Relaxed structures: In2PSb

One point defect at a time was put into In2PSb: P vacancy (site 1 of 2); In-on-P antisite (site 2 of 2); Sb vacancy (site 1 of 2). The perfect cell has 36 atoms. Its lattice was held, and the atoms relaxed.

In2PSb (P-3m1), relaxed in PBEsol:
{"group": "P-3m1", "cell": {"a": 3.965, "c": 20.973}, "sites": [["In", "2c", 0, 0, 0.2161], ["In", "2d", "1/3", "2/3", 0.4069], ["In", "2d", "1/3", "2/3", 0.9283], ["P", "1a", 0, 0, 0], ["P", "2d", "1/3", "2/3", 0.1505], ["Sb", "1b", 0, 0, 0.5], ["Sb", "2d", "1/3", "2/3", 0.683]]}

In2PSb (P-3m1), relaxed in r2SCAN+SOC:
{"group": "P-3m1", "cell": {"a": 4.012, "c": 20.982}, "sites": [["In", "2c", 0, 0, 0.2172], ["In", "2d", "1/3", "2/3", 0.4069], ["In", "2d", "1/3", "2/3", 0.928], ["P", "1a", 0, 0, 0], ["P", "2d", "1/3", "2/3", 0.1518], ["Sb", "1b", 0, 0, 0.5], ["Sb", "2d", "1/3", "2/3", 0.6814]]}

A neutral P vacancy (site 1 of 2) in In2PSb (P-3m1), 36-atom cell, relaxed in r2SCAN:
{"group": "P31m", "cell": {"a": 6.934, "c": 21.081}, "sites": [["In", "1a", 0, 0, 0.4112], ["In", "1a", 0, 0, 0.9241], ["In", "2b", "1/3", "2/3", 0.4067], ["In", "2b", "1/3", "2/3", 0.9251], ["In", "3c", 0, 0.3304, 0.5924], ["In", "3c", 0, 0.3534, 0.0681], ["In", "3c", 0, 0.6444, 0.2245], ["In", "3c", 0, 0.6656, 0.7813], ["P", "2b", "1/3", "2/3", 0.1503], ["P", "3c", 0, 0.3329, 0.8492], ["P", "3c", 0, 0.6796, 0.0027], ["Sb", "1a", 0, 0, 0.6827], ["Sb", "2b", "1/3", "2/3", 0.6809], ["Sb", "3c", 0, 0.3236, 0.3173], ["Sb", "3c", 0, 0.6632, 0.4998]]}

A neutral P vacancy (site 1 of 2) in In2PSb (P-3m1), 36-atom cell, relaxed in PBEsol:
{"group": "P31m", "cell": {"a": 6.868, "c": 20.973}, "sites": [["In", "1a", 0, 0, 0.4085], ["In", "1a", 0, 0, 0.9248], ["In", "2b", "1/3", "2/3", 0.4065], ["In", "2b", "1/3", "2/3", 0.9265], ["In", "3c", 0, 0.3318, 0.5925], ["In", "3c", 0, 0.3507, 0.0691], ["In", "3c", 0, 0.6549, 0.2219], ["In", "3c", 0, 0.6657, 0.7825], ["P", "2b", "1/3", "2/3", 0.1493], ["P", "3c", 0, 0.3331, 0.8502], ["P", "3c", 0, 0.6793, 0.0026], ["Sb", "1a", 0, 0, 0.6832], ["Sb", "2b", "1/3", "2/3", 0.6821], ["Sb", "3c", 0, 0.3283, 0.3162], ["Sb", "3c", 0, 0.6646, 0.4997]]}

A neutral P vacancy (site 1 of 2) in In2PSb (P-3m1), 36-atom cell, relaxed in r2SCAN+SOC:
{"group": "P31m", "cell": {"a": 6.949, "c": 20.982}, "sites": [["In", "1a", 0, 0, 0.4108], ["In", "1a", 0, 0, 0.9241], ["In", "2b", "1/3", "2/3", 0.4067], ["In", "2b", "1/3", "2/3", 0.9251], ["In", "3c", 0, 0.3304, 0.5924], ["In", "3c", 0, 0.3536, 0.0682], ["In", "3c", 0, 0.6455, 0.2244], ["In", "3c", 0, 0.6658, 0.7811], ["P", "2b", "1/3", "2/3", 0.1505], ["P", "3c", 0, 0.333, 0.8492], ["P", "3c", 0, 0.6799, 0.0029], ["Sb", "1a", 0, 0, 0.6827], ["Sb", "2b", "1/3", "2/3", 0.6809], ["Sb", "3c", 0, 0.3241, 0.3173], ["Sb", "3c", 0, 0.6637, 0.4997]]}

A neutral In-on-P antisite (site 2 of 2) in In2PSb (P-3m1), 36-atom cell, relaxed in r2SCAN:
{"group": "P-31m", "cell": {"a": 6.934, "c": 21.081}, "sites": [["In", "1a", 0, 0, 0], ["In", "2e", 0, 0, 0.223], ["In", "4h", "1/3", "2/3", 0.2214], ["In", "6k", 0, 0.3321, 0.4083], ["In", "6k", 0, 0.3644, 0.9213], ["P", "2c", "1/3", "2/3", 0], ["P", "6k", 0, 0.3295, 0.1545], ["Sb", "1b", 0, 0, 0.5], ["Sb", "2d", "1/3", "2/3", 0.5], ["Sb", "6k", 0, 0.3333, 0.6802]]}

A neutral In-on-P antisite (site 2 of 2) in In2PSb (P-3m1), 36-atom cell, relaxed in PBEsol:
{"group": "P-31m", "cell": {"a": 6.868, "c": 20.973}, "sites": [["In", "1a", 0, 0, 0], ["In", "2e", 0, 0, 0.2237], ["In", "4h", "1/3", "2/3", 0.2203], ["In", "6k", 0, 0.3318, 0.408], ["In", "6k", 0, 0.3633, 0.9211], ["P", "2c", "1/3", "2/3", 0], ["P", "6k", 0, 0.3257, 0.153], ["Sb", "1b", 0, 0, 0.5], ["Sb", "2d", "1/3", "2/3", 0.5], ["Sb", "6k", 0, 0.335, 0.6813]]}

A neutral In-on-P antisite (site 2 of 2) in In2PSb (P-3m1), 36-atom cell, relaxed in r2SCAN+SOC:
{"group": "P-31m", "cell": {"a": 6.949, "c": 20.982}, "sites": [["In", "1a", 0, 0, 0], ["In", "2e", 0, 0, 0.2228], ["In", "4h", "1/3", "2/3", 0.2214], ["In", "6k", 0, 0.3322, 0.4082], ["In", "6k", 0, 0.3644, 0.9216], ["P", "2c", "1/3", "2/3", 0], ["P", "6k", 0, 0.3297, 0.1545], ["Sb", "1b", 0, 0, 0.5], ["Sb", "2d", "1/3", "2/3", 0.5], ["Sb", "6k", 0, 0.3333, 0.6803]]}

A neutral Sb vacancy (site 1 of 2) in In2PSb (P-3m1), 36-atom cell, relaxed in r2SCAN:
{"group": "P31m", "cell": {"a": 6.934, "c": 21.081}, "sites": [["In", "1a", 0, 0, 0.0718], ["In", "1a", 0, 0, 0.5867], ["In", "2b", "1/3", "2/3", 0.0716], ["In", "2b", "1/3", "2/3", 0.5953], ["In", "3c", 0, 0.3327, 0.7826], ["In", "3c", 0, 0.3463, 0.2169], ["In", "3c", 0, 0.6667, 0.9277], ["In", "3c", 0, 0.6818, 0.4068], ["P", "1a", 0, 0, 0.85], ["P", "2b", "1/3", "2/3", 0.848], ["P", "3c", 0, 0.3341, 0.0014], ["P", "3c", 0, 0.6772, 0.1545], ["Sb", "2b", "1/3", "2/3", 0.3184], ["Sb", "3c", 0, 0.3466, 0.4986], ["Sb", "3c", 0, 0.6762, 0.6809]]}

A neutral Sb vacancy (site 1 of 2) in In2PSb (P-3m1), 36-atom cell, relaxed in PBEsol:
{"group": "P31m", "cell": {"a": 6.868, "c": 20.973}, "sites": [["In", "1a", 0, 0, 0.0733], ["In", "1a", 0, 0, 0.5669], ["In", "2b", "1/3", "2/3", 0.0747], ["In", "2b", "1/3", "2/3", 0.6003], ["In", "3c", 0, 0.3362, 0.7874], ["In", "3c", 0, 0.3457, 0.2178], ["In", "3c", 0, 0.668, 0.9313], ["In", "3c", 0, 0.7222, 0.3972], ["P", "1a", 0, 0, 0.8528], ["P", "2b", "1/3", "2/3", 0.8513], ["P", "3c", 0, 0.3356, 0.0028], ["P", "3c", 0, 0.6774, 0.154], ["Sb", "2b", "1/3", "2/3", 0.3171], ["Sb", "3c", 0, 0.3878, 0.4962], ["Sb", "3c", 0, 0.7136, 0.681]]}

A neutral Sb vacancy (site 1 of 2) in In2PSb (P-3m1), 36-atom cell, relaxed in r2SCAN+SOC:
{"group": "P31m", "cell": {"a": 6.949, "c": 20.982}, "sites": [["In", "1a", 0, 0, 0.0718], ["In", "1a", 0, 0, 0.5877], ["In", "2b", "1/3", "2/3", 0.0715], ["In", "2b", "1/3", "2/3", 0.5948], ["In", "3c", 0, 0.3327, 0.7823], ["In", "3c", 0, 0.3461, 0.2171], ["In", "3c", 0, 0.6667, 0.9275], ["In", "3c", 0, 0.6789, 0.4073], ["P", "1a", 0, 0, 0.8498], ["P", "2b", "1/3", "2/3", 0.8479], ["P", "3c", 0, 0.3341, 0.0014], ["P", "3c", 0, 0.6773, 0.1547], ["Sb", "2b", "1/3", "2/3", 0.3186], ["Sb", "3c", 0, 0.3439, 0.4986], ["Sb", "3c", 0, 0.6747, 0.6808]]}
